Relaxed structures: GaAl3O6

In GaAl3O6, one Ga atom in 4 was replaced by Cd or Pb. All runs used one cell of 40 atoms, in which the atoms and the lattice relaxed.

Cd substituting for Ga in GaAl3O6 (R3), 1 in 4, spin-polarized, relaxed in PBEsol (VASP):
{"group": "R3", "cell": {"a": 9.745, "c": 13.198}, "sites": [["Al", "3a", 0, 0, 0.1459], ["Al", "3a", 0, 0, 0.3515], ["Al", "3a", 0, 0, 0.6528], ["Al", "9b", 0.0007, 0.4988, 0.3528], ["Al", "9b", 0.0033, 0.5024, 0.1467], ["Al", "9b", 0.1687, 0.3376, 0.9853], ["Cd", "3a", 0, 0, 0.868], ["Ga", "9b", 0.1659, 0.3338, 0.1926], ["O", "9b", 0.0126, 0.8367, 0.0783], ["O", "9b", 0.0136, 0.3374, 0.0828], ["O", "9b", 0.019, 0.175, 0.5827], ["O", "9b", 0.0208, 0.6781, 0.5813], ["O", "9b", 0.1391, 0.4572, 0.5863], ["O", "9b", 0.1508, 0.0054, 0.2499], ["O", "9b", 0.1648, 0.1588, 0.7419], ["O", "9b", 0.1661, 0.678, 0.0799]]}

Pb substituting for Ga in GaAl3O6 (R3), 1 in 4, spin-polarized, relaxed in PBEsol (VASP):
{"group": "R3", "cell": {"a": 9.802, "c": 13.193}, "sites": [["Al", "3a", 0, 0, 0.145], ["Al", "3a", 0, 0, 0.3505], ["Al", "3a", 0, 0, 0.653], ["Al", "9b", 0.0045, 0.4999, 0.3529], ["Al", "9b", 0.007, 0.5043, 0.1458], ["Al", "9b", 0.17, 0.8294, 0.9857], ["Ga", "9b", 0.1655, 0.3349, 0.1939], ["O", "9b", 0.011, 0.8365, 0.0758], ["O", "9b", 0.0161, 0.3388, 0.0827], ["O", "9b", 0.0184, 0.1723, 0.583], ["O", "9b", 0.0211, 0.6785, 0.5806], ["O", "9b", 0.1288, 0.4478, 0.5854], ["O", "9b", 0.1492, 0.0044, 0.2491], ["O", "9b", 0.1645, 0.1577, 0.7432], ["O", "9b", 0.1669, 0.6782, 0.0791], ["Pb", "3a", 0, 0, 0.8797]]}
